Crystal record: HfTa2NbO8 (Imm2)

The starting structure is that of NbO2 (P4_2/mnm), with 1/2 of the Nb replaced by Ta and 1/4 of the Nb replaced by Hf in one ordered arrangement.

How was it computed?
We optimised the atoms and lattice with plane-wave r2SCAN in VASP, keeping the symmetry. For comparison we relaxed it with PBE (VASP) and the machine-learned potential MACE-MPA-0.

Computing times, on virtual CPUs of a shared server
Method | k-points | One run
r2SCAN (VASP) | 7×7×7 | not given
r2SCAN (GPAW) | 7×7×7 | 9.7 min on 8 CPUs
PBE (VASP) | 7×7×7 | not given
MACE-MPA-0 | n/a | under 1 s on 1 CPU
One run is the wall time to compute the 12-atom cell from scratch, at fixed geometry with those k-points, plus any analysis of its bands, orbitals and charges, which differs between methods.

The density of states is a broadened average over interpolated bands, and can be 20% or more from the value at the Fermi level itself.

Where are the atoms?
The crystal is orthorhombic (Imm2). Its primitive cell in POSCAR format:
HfTa2NbO8
1.0
-3.4695 -3.044 -3.4019
3.4695 -3.044 3.4019
-3.4695 3.044 3.4019
O Nb Hf Ta
8 1 1 2
Direct
0.9864 0.6921 0.7057
0.0523 0.2723 0.78
0.9864 0.2807 0.2943
0.4923 0.2723 0.22
0.503 0.2064 0.7034
0.5467 0.7455 0.8013
0.503 0.7996 0.2966
0.9442 0.7455 0.1987
0.0211 0.0211 0
0.2405 0.7405 0.5
0.7397 0.2397 0.5
0.4844 0.4844 0

What does the calculation predict?
Method | Formation energy (eV/atom) | Volume per atom (Å³) | Bulk modulus (GPa) | Density of states within 0.4 eV of E_F (states/eV per atom)
r2SCAN | −3.065 | 11.98 | n/a | 0.29
PBE | −2.787 | 12.21 | n/a | 0.38
MACE-MPA-0 | −2.935 | 12.28 | 235 | n/a

It has no band gap in r2SCAN, and the states at the Fermi level are mainly Ta d and Nb d.

What is known of its stability?
At 0 K, MACE-MPA-0 finds no imaginary vibration at the zone centre.